Trigonal La3Mn5ZrO14 from first principles

The starting structure is that of La3Ga5ZrO14 (P321), with Ga replaced by Mn.

VASP relaxed the atoms and the lattice in PBE+U, with PBE PAW potentials (O, Mn_pv, Zr_sv, La), a 520 eV cutoff, Gaussian smearing of 0.05 eV, U = 3.9 eV on Mn d and 3×3×4 k-points along the computed cell's own vectors. r2SCAN was run once at that geometry, with no U, from the same starting spins. The spins are collinear and spin–orbit coupling is left out, so no moment has an orbital part. An atom's moment is the part within a sphere round it, so the atoms' moments needn't add up to the cell's. In a test, such moments on V to Ni lay typically 0.2 to 0.4 μB from measured ordered moments. In a test, a search of spin orders like the one below ended with antiparallel spins for three in four known antiferromagnets, and with parallel ones for seven in eight ferromagnets.

Computing times, on virtual CPUs of a shared Intel Xeon server
Method | k-points | Work | Runs | Total CPU time
PBE+U (VASP) | 3×3×4 | 1 cell of 23 atoms, relaxed | 8 | 4.3 h
r2SCAN (VASP) | 3×3×4 | 1 cell of 23 atoms, fixed geometry | 1 | 58 min
A total includes any relaxation, mostly from another method's geometry, and further runs for band edges, spin states, other properties or references, whose cells and meshes can differ.

A machine-learned potential finds that the relaxed structure, once disturbed, distorts and gains about 57 meV per atom or more. In a metal, r2SCAN tends to overstate moments. The PBE+U formation energy is against the pure elements, each relaxed by the same method but with no U on Mn. It includes the fitted corrections of Wang et al. (2021) that the Materials Project uses: −0.687 eV for each O and −1.668 eV for each Mn. In a test on known compounds, such values lay typically 0.05 eV per atom from measured enthalpies, and over 0.18 in one case of ten. It doesn't show whether the crystal is stable against other compounds.

The crystal is trigonal (P321). Its 23-atom cell in fractional coordinates:
a, b, c = 8.336, 8.336, 5.414 Å; α, β, γ = 90°, 90°, 120°
O 0.1575 0.229 0.233
O 0.771 0.9285 0.233
O 0.229 0.1575 0.767
O 0.0715 0.8425 0.233
O 0.9285 0.771 0.767
O 0.8425 0.0715 0.767
O 0.3333 0.6667 0.1889
O 0.6667 0.3333 0.8111
O 0.4651 0.1512 0.2987
O 0.8488 0.3138 0.2987
O 0.1512 0.4651 0.7013
O 0.6862 0.5349 0.2987
O 0.3138 0.8488 0.7013
O 0.5349 0.6862 0.7013
Mn 0.3333 0.6667 0.5327
Mn 0.6667 0.3333 0.4673
Mn 0.2312 0 0.5
Mn 0 0.2312 0.5
Mn 0.7688 0.7688 0.5
Zr 0 0 0
La 0.5728 0 0
La 0 0.5728 0
La 0.4272 0.4272 0

Spin moments in μB, in the same order of atoms:
PBE+U: −0.02 −0.02 −0.02 −0.02 −0.02 −0.02 −0.03 −0.03 −0.08 −0.08 −0.08 −0.08 −0.08 −0.08 3.50 3.50 4.25 4.25 4.25 0.03 0.04 0.04 0.04
r2SCAN: 0.03 0.03 0.03 0.03 0.03 0.03 0.05 0.05 0.00 0.00 0.00 0.00 0.00 0.00 3.22 3.22 4.06 4.06 4.06 0.03 0.05 0.05 0.05

Net spin moment of the 23-atom cell: PBE+U gives 20.00 μB, r2SCAN gives 19.99 μB
Formation energy: PBE+U gives −2.746 eV/atom
Volume: PBE+U gives 14.17 Å³ per atom

In PBE+U the state given has parallel spins, and no gap or one of under 0.1 eV. Its spins started with sizes of 5 μB on Mn. The crystal was first relaxed from a start with parallel spins, and two other patterns of signs were then tried at that geometry. The first state is the one given. The nearest other had antiparallel spins that don't cancel, with a net moment of 14.00 μB for this cell, and lay 76 meV per atom of Mn above it. An order that wasn't tried may lie lower. The relaxation kept the symmetry of the atoms and their starting spins. Any distortions of under 0.02 Å were then averaged out.